Crystal record: ZrTaW2Si8 (C222)

ZrTaW2Si8 was derived from TiWSi4 (F222; itself made from TiSi2 by substitution) by replacing Ti by Zr, then replacing 50% of the Zr by Ta in an ordered pattern.

Method
PBEsol: plane-wave DFT (our DFT code), gave the structure
PET-MAD-S 1.6: machine-learned potential, relaxed for itself

Computing times, on virtual CPUs of a shared Intel Xeon (Granite Rapids) server
Method | k-points | One run
PBEsol (our DFT code) | 6×5×5 | 1.7 min on 1 CPU
SCAN (VASP) | 6×5×5 | not given
PET-MAD-S 1.6 | n/a | under 1 s on 1 CPU
One run is the wall time to compute the 12-atom cell from scratch, at fixed geometry with those k-points, plus any analysis of its bands, orbitals and charges, which differs between methods.

The density of states is a broadened average over interpolated bands, and can be 20% or more from the value at the Fermi level itself.

Structure
data_ZrTaW2Si8
_symmetry_space_group_name_H-M 'C222'
_symmetry_Int_Tables_number 21
_cell_length_a 8.403
_cell_length_b 8.62
_cell_length_c 4.736
_cell_angle_alpha 90
_cell_angle_beta 90
_cell_angle_gamma 90
loop_
_atom_site_label
_atom_site_fract_x
_atom_site_fract_y
_atom_site_fract_z
Si1 0.0969 0.248 0.7455
Si2 0.1524 0 0
Si3 0.3457 0 0.5
Ta1 0 0 0.5
Zr1 0 0.5 0
W1 0.25 0.25 0.2426

Stability
At 0 K, PBEsol finds no imaginary vibration at the zone centre.

Properties
Property | PBEsol | PET-MAD-S 1.6
Formation energy (eV/atom) | −0.448 | −0.303
Volume per atom (Å³) | 14.30 | 14.22
Bulk modulus (GPa) | 183 | 167
Density of states within 0.4 eV of E_F (states/eV per atom) | 0.34 | n/a
Shear modulus (GPa) | 113 | 127

It has no band gap in PBEsol.